CaAuCd3 (I4mm)

This crystal was built from CaAuZn3 (I4mm) by replacing Zn by Cd.

Method
Structure relaxed by PBEsol in a DFT program. Relaxed separately: the machine-learned potential PET-OMat-S and r2SCAN.

Computing times, on virtual CPUs of a shared AMD EPYC server
Method | k-points | One run
PBEsol | 10×10×10 | 74 s on 1 CPU
r2SCAN | 10×10×10 | 71 s on 1 CPU
PET-OMat-S | n/a | under 1 s on 1 CPU
One run is the wall time to compute the 5-atom cell from scratch, at fixed geometry with those k-points, plus any analysis of its bands, orbitals and charges, which differs between methods.

PBEsol: This metal's shear constants change too much with the k-mesh or smearing to give. The density of states is a broadened average over interpolated bands, and can be 20% or more from the value at the Fermi level itself.

Structure
Tetragonal, I4mm (No. 107), with a = 4.176 Å, c = 13.314 Å
Ca 2a (0, 0, 0.0179)
Cd 2a (0, 0, 0.3952), 4b (0, 1/2, 0.2427)
Au 2a (0, 0, 0.5968)

Properties
Formation energy (eV/atom): PBEsol gives −0.345, PET-OMat-S gives −0.364, r2SCAN gives −0.383
Volume per atom (Å³): PBEsol gives 23.22, PET-OMat-S gives 24.98, r2SCAN gives 23.92
Bulk modulus (GPa): PET-OMat-S gives 46
Density of states at E_F (states/eV per atom): PBEsol gives 0.47, r2SCAN gives 0.46
Highest phonon at Γ (cm⁻¹): PBEsol gives 161, PET-OMat-S gives 144, r2SCAN gives 156

It has no band gap in PBEsol.

Stability
At 0 K, PET-OMat-S finds no imaginary vibration in a supercell of 20 atoms.